Crystal record: MgCu2Sn (Fm-3m)

MgCu2Sn was modelled from MgCu2In (Fm-3m) by replacing In by Sn.

How was it computed?
r2SCAN: meta-GGA DFT (VASP), gave the structure
HSE06: hybrid DFT (VASP), relaxed for itself
PBEsol: plane-wave DFT (VASP), relaxed for itself
PET-OMAD-S: machine-learned potential, relaxed for itself

Computing times, on virtual CPUs of a shared Intel Xeon server
Method | k-points | One run
r2SCAN (VASP) | 10×10×10 | 2.9 min on 1 CPU
PBEsol (VASP) | 10×10×10 | 25 s on 1 CPU
mBEEF (VASP) | 10×10×10 | 3.8 min on 1 CPU
HSE06 (VASP) | 8×8×8 | 5 min on 16 CPUs
PET-OMAD-S | n/a | under 1 s on 1 CPU
One run is the wall time to compute the 4-atom cell from scratch, at fixed geometry with those k-points, plus any analysis of its bands, orbitals and charges, which differs between methods. HSE06 (VASP) takes its exact exchange from every second k-point along each axis.

A machine-learned potential finds that this structure, once disturbed, distorts and gains at least 20 meV per atom. The Fermi velocity is from interpolated bands, which at times puts it 10 to 20% too low. HSE06 tends to make a metal's bands too wide and its moments too large, so a GGA is often nearer to measurement. The density of states is a broadened average over interpolated bands, and can be 20% or more from the value at the Fermi level itself.

What does the calculation predict?
Property | Method and value
Formation energy (eV/atom) | r2SCAN gives −0.017, HSE06 gives −0.095, PBEsol gives −0.059, PET-OMAD-S gives −0.067
Volume per atom (Å³) | r2SCAN gives 15.88, HSE06 gives 16.23, PBEsol gives 15.76, PET-OMAD-S gives 15.62
Density of states at E_F (states/eV per atom) | r2SCAN gives 0.24, HSE06 gives 0.21, PBEsol gives 0.28
Highest phonon at Γ (cm⁻¹) | PBEsol gives 236, PET-OMAD-S gives 235
Mean Fermi velocity (10⁵ m/s) | r2SCAN gives 9.0, HSE06 gives 9.9, PBEsol gives 8.9

It has no band gap in r2SCAN. It has none in HSE06 either.

What is known of its stability?
At 0 K, PBEsol finds almost no stiffness against one strain, though LDA in the program Quantum ESPRESSO finds no imaginary vibration at the zone centre.

Where are the atoms?
The crystal is cubic (Fm-3m). Its primitive cell in POSCAR format:
MgCu2Sn
1.0
0 3.1665 3.1665
3.1665 0 3.1665
3.1665 3.1665 0
Mg Cu Sn
1 2 1
Direct
0 0 0
0.25 0.25 0.25
0.75 0.75 0.75
0.5 0.5 0.5